Crystal record: Sc4S5Se (C2/m)

The starting structure is a calculated one from the Alexandria database (agm003656460).

HSE06: hybrid DFT (our DFT code), gave the structure
r2SCAN: meta-GGA DFT (our DFT code), relaxed for itself
SevenNet-0: machine-learned potential, relaxed for itself
PBEsol: plane-wave DFT (our DFT code), relaxed for itself

Computing times, on virtual CPUs of a shared AMD EPYC server
Method | k-points | One run
HSE06 (our DFT code) | 7×4×7 | 49 s on 6 CPUs
HSE06 (VASP) | 4×2×4 | not given
PBEsol (our DFT code) | 7×4×7 | 51 s on 1 CPU
r2SCAN (our DFT code) | 7×4×7 | 81 s on 1 CPU
r2SCAN (our DFT code, second run) | 7×4×7 | 50 s on 1 CPU
N12-SX (VASP) | 4×2×4 | not given
SevenNet-0 | n/a | under 1 s on 1 CPU
One run is the wall time to compute the 10-atom cell from scratch, at fixed geometry with those k-points, plus any analysis of its bands, orbitals and charges, which differs between methods. Semilocal runs correct the energies, forces and stresses of HSE06 (VASP) and N12-SX (VASP) for a coarse k-mesh, and a single run's time leaves them out.

The formation energy's elemental references include the S8 molecule.

{"space_group": "C2/m (No. 12)", "abc_angstrom": [16.109, 3.725, 7.668], "angles": [90, 105.28, 90], "sites": [["S", "2c", 0, 0, 0.5], ["S", "4i", 0.661, 0, 0.3244], ["S", "4i", 0.3385, 0, 0.1324], ["Sc", "4i", 0.1805, 0, 0.1174], ["Sc", "4i", 0.5043, 0, 0.27], ["Se", "2a", 0, 0, 0]]}

At 0 K, PBEsol finds no imaginary vibration at the zone centre.

Property | HSE06 | r2SCAN | SevenNet-0 | PBEsol
Band gap (eV) | 1.02 | 0.44 | n/a | 0.00
Formation energy (eV/atom) | −2.047 | −2.099 | −1.825 | −1.857
Volume per atom (Å³) | 22.19 | 22.19 | 22.56 | 21.39
Bulk modulus (GPa) | n/a | n/a | 42 | 53
Shear modulus (GPa) | n/a | n/a | 24 | 31
Debye temperature from elasticity (K) | n/a | n/a | 325 | 370
Highest TO phonon at Γ (cm⁻¹) | n/a | n/a | 315 | 348

In HSE06 the gap is direct; the valence edge is mainly S p; the conduction edge is mainly Sc d.